Relaxed structures: Mn2V2O7

One point defect at a time was put into Mn2V2O7: O vacancy (2-fold site); O vacancy (3-fold site); O vacancy (4-fold site). The perfect cell has 33 atoms. Its lattice was held, and the atoms relaxed.

A neutral O vacancy (2-fold site) in Mn2V2O7 (C2/m), 33-atom cell, spin-polarized, relaxed in PBE (Quantum ESPRESSO):
32
Lattice="5.3741 0 4.9061 4.2731 -4.3775 -4.9638 4.2731 4.3775 -4.9638" pbc="T T T"
O 8.903 0.002 -8.539
V 9.147 0 -6.772
O 7.374 -0.008 -6.263
O 6.076 -2.847 -5.937
O 6.084 2.849 -5.94
Mn 7.221 -1.653 -4.785
Mn 7.231 1.653 -4.789
O 8.374 -2.966 -3.87
O 8.387 2.962 -3.873
O 5.393 -1.426 -3.837
O 5.401 1.43 -3.839
O 7.787 -0.001 -3.674
V 12.1 -0.004 -3.18
V 5.192 0.003 -2.862
O 10.357 -0.011 -2.675
O 3.563 0.009 -2.36
V 8.728 -0.004 -2.174
V 1.82 0.003 -1.856
O 6.133 0.001 -1.363
O 5.531 -2.96 -1.164
O 8.518 -1.431 -1.197
O 8.527 1.425 -1.199
O 5.553 2.969 -1.17
Mn 6.698 1.653 -0.251
Mn 6.689 -1.653 -0.246
Mn 9.642 -2.693 -0.063
Mn 9.651 2.692 -0.067
O 7.835 -2.85 0.904
O 7.844 2.845 0.901
O 6.547 0.005 1.226
V 4.774 0.001 1.735
O 5.016 -0.002 3.501

A neutral O vacancy (3-fold site) in Mn2V2O7 (C2/m), 33-atom cell, spin-polarized, relaxed in PBE (Quantum ESPRESSO):
32
Lattice="5.3741 0 4.9061 4.2731 -4.3775 -4.9638 4.2731 4.3775 -4.9638" pbc="T T T"
O 8.707 -0.01 -8.704
V 9.472 -0.236 -7.055
O 7.595 0.315 -6.42
O 6.214 -2.863 -5.948
O 9.383 -1.57 -5.948
O 6.145 2.946 -5.856
Mn 7.478 -1.632 -4.885
Mn 7.3 1.657 -4.839
O 5.537 -1.472 -3.871
O 5.429 1.409 -3.881
O 7.852 0.026 -3.644
V 12.023 0.063 -3.097
V 5.287 -0.041 -2.919
O 6.942 4.234 -2.564
O 3.642 -0.104 -2.421
O 10.359 0.11 -2.394
V 8.656 0.057 -2.054
V 1.922 0.019 -1.881
O 6.156 -0.036 -1.382
O 8.469 -1.379 -1.085
O 8.369 1.491 -1.109
Mn 9.648 -2.715 -0.109
Mn 9.569 2.731 -0.076
Mn 6.557 -1.499 -0.004
Mn 6.432 1.634 -0.016
O 7.668 -2.923 0.807
O 4.551 -1.532 0.766
O 4.403 1.396 1.007
O 7.666 2.928 0.987
O 6.65 0.045 1.337
V 4.339 -0.093 1.85
O 5.173 -0.025 3.447

A neutral O vacancy (4-fold site) in Mn2V2O7 (C2/m), 33-atom cell, spin-polarized, relaxed in PBE (Quantum ESPRESSO):
32
Lattice="5.3741 0 4.9061 4.2731 -4.3775 -4.9638 4.2731 4.3775 -4.9638" pbc="T T T"
O 10.789 0 -7.828
V 9.447 0 -6.626
O 7.482 0 -6.496
O 6.193 -2.93 -6.033
O 6.193 2.93 -6.033
O 9.538 -1.498 -5.765
O 9.538 1.498 -5.765
Mn 7.47 -1.722 -4.931
Mn 7.47 1.722 -4.931
O 5.485 -1.477 -4.029
O 5.485 1.477 -4.029
O 7.629 0 -3.696
V 5.536 0 -3.081
V 11.838 0 -3.081
O 10.181 0 -2.569
O 3.88 0 -2.365
V 2.202 0 -2.013
V 8.424 0 -2.043
O 6.331 0 -1.448
O 8.377 -1.479 -1.124
O 8.377 1.479 -1.124
Mn 9.668 -2.674 -0.24
Mn 9.668 2.674 -0.24
Mn 6.515 -1.586 0.034
Mn 6.515 1.586 0.034
O 7.917 -2.953 0.967
O 7.917 2.953 0.967
O 4.401 -1.396 1.103
O 4.401 1.396 1.103
O 6.826 0 1.301
V 4.02 0 2.02
O 4.865 0 3.599
